Relaxed structures: Ba4PbO5

Biaxial strain was applied to Ba4PbO5 in the (001) plane. Positive strain is tensile. Indices refer to the conventional cell of the ordered crystal (I4). The atoms and the rest of the lattice relaxed, so that the only stress is the imposed one.

Ba4PbO5 (I4), relaxed in r2SCAN (our DFT code):
{"group": "I4", "cell": {"a": 8.592, "c": 5.59}, "sites": [["Ba", "8c", 0.1035, 0.2981, 0.9936], ["O", "2a", 0, 0, 0.1046], ["O", "8c", 0.0975, 0.3024, 0.4912], ["Pb", "2a", 0, 0, 0.4891]]}

Ba4PbO5 (I4), relaxed in SCAN+rVV10 (VASP):
{"group": "I4", "cell": {"a": 8.555, "c": 5.551}, "sites": [["Ba", "8c", 0.1035, 0.2979, 0.9932], ["O", "2a", 0, 0, 0.1003], ["O", "8c", 0.0973, 0.3023, 0.4923], ["Pb", "2a", 0, 0, 0.4907]]}

Ba4PbO5 (I4), +1% biaxial strain in the (001) plane, relaxed in r2SCAN (our DFT code):
{"group": "I4", "cell": {"a": 8.678, "c": 5.551}, "sites": [["Ba", "8c", 0.1035, 0.2984, 0.9948], ["O", "2a", 0, 0, 0.0997], ["O", "8c", 0.098, 0.3026, 0.4916], ["Pb", "2a", 0, 0, 0.4872]]}

Ba4PbO5 (I4), +1% biaxial strain in the (001) plane, relaxed in PBEsol (our DFT code):
{"group": "I4", "cell": {"a": 8.602, "c": 5.49}, "sites": [["Ba", "8c", 0.1035, 0.2983, 0.9957], ["O", "2a", 0, 0, 0.0905], ["O", "8c", 0.0983, 0.3032, 0.4931], ["Pb", "2a", 0, 0, 0.4869]]}

Ba4PbO5 (I4), +1% biaxial strain in the (001) plane, relaxed in SCAN+rVV10 (VASP):
{"group": "I4", "cell": {"a": 8.64, "c": 5.513}, "sites": [["Ba", "8c", 0.1036, 0.2982, 0.9944], ["O", "2a", 0, 0, 0.0954], ["O", "8c", 0.0978, 0.3025, 0.4927], ["Pb", "2a", 0, 0, 0.4888]]}

Ba4PbO5 (I4), +2% biaxial strain in the (001) plane, relaxed in r2SCAN (our DFT code):
{"group": "I4", "cell": {"a": 8.764, "c": 5.513}, "sites": [["Ba", "8c", 0.1035, 0.2986, 0.9957], ["O", "2a", 0, 0, 0.0955], ["O", "8c", 0.0985, 0.3029, 0.4922], ["Pb", "2a", 0, 0, 0.4856]]}

Ba4PbO5 (I4), +2% biaxial strain in the (001) plane, relaxed in PBEsol (our DFT code):
{"group": "I4", "cell": {"a": 8.687, "c": 5.451}, "sites": [["Ba", "8c", 0.1034, 0.2984, 0.9967], ["O", "2a", 0, 0, 0.086], ["O", "8c", 0.0987, 0.3034, 0.4936], ["Pb", "2a", 0, 0, 0.4855]]}

Ba4PbO5 (I4), +2% biaxial strain in the (001) plane, relaxed in SCAN+rVV10 (VASP):
{"group": "I4", "cell": {"a": 8.726, "c": 5.476}, "sites": [["Ba", "8c", 0.1035, 0.2982, 0.9954], ["O", "2a", 0, 0, 0.0913], ["O", "8c", 0.0983, 0.3027, 0.4931], ["Pb", "2a", 0, 0, 0.4875]]}

Ba4PbO5 (I4), +3% biaxial strain in the (001) plane, relaxed in r2SCAN (our DFT code):
{"group": "I4", "cell": {"a": 8.85, "c": 5.477}, "sites": [["Ba", "8c", 0.1035, 0.2988, 0.9963], ["O", "2a", 0, 0, 0.0919], ["O", "8c", 0.0989, 0.3032, 0.4928], ["Pb", "2a", 0, 0, 0.4843]]}

Ba4PbO5 (I4), +3% biaxial strain in the (001) plane, relaxed in PBEsol (our DFT code):
{"group": "I4", "cell": {"a": 8.772, "c": 5.415}, "sites": [["Ba", "8c", 0.1032, 0.2985, 0.9973], ["O", "2a", 0, 0, 0.0823], ["O", "8c", 0.0992, 0.3036, 0.4942], ["Pb", "2a", 0, 0, 0.4843]]}

Ba4PbO5 (I4), +3% biaxial strain in the (001) plane, relaxed in SCAN+rVV10 (VASP):
{"group": "I4", "cell": {"a": 8.811, "c": 5.441}, "sites": [["Ba", "8c", 0.1033, 0.2981, 0.9962], ["O", "2a", 0, 0, 0.0875], ["O", "8c", 0.0987, 0.303, 0.4936], ["Pb", "2a", 0, 0, 0.4863]]}

Ba4PbO5 (I4), +3% biaxial strain in the (001) plane, other dimensions held, relaxed in r2SCAN (our DFT code):
{"group": "I4", "cell": {"a": 8.85, "c": 5.591}, "sites": [["Ba", "8c", 0.1044, 0.2998, 0.9977], ["O", "2a", 0, 0, 0.0962], ["O", "8c", 0.0996, 0.3041, 0.4913], ["Pb", "2a", 0, 0, 0.4805]]}

Ba4PbO5 (I4), +3% biaxial strain in the (001) plane, other dimensions held, relaxed in PBEsol (our DFT code):
{"group": "I4", "cell": {"a": 8.772, "c": 5.53}, "sites": [["Ba", "8c", 0.1042, 0.2995, 0.9984], ["O", "2a", 0, 0, 0.087], ["O", "8c", 0.0998, 0.3044, 0.4929], ["Pb", "2a", 0, 0, 0.4803]]}

Ba4PbO5 (I4), +3% biaxial strain in the (001) plane, other dimensions held, relaxed in SCAN+rVV10 (VASP):
{"group": "I4", "cell": {"a": 8.811, "c": 5.551}, "sites": [["Ba", "8c", 0.104, 0.2991, 0.9966], ["O", "2a", 0, 0, 0.0922], ["O", "8c", 0.0993, 0.3038, 0.4928], ["Pb", "2a", 0, 0, 0.4829]]}
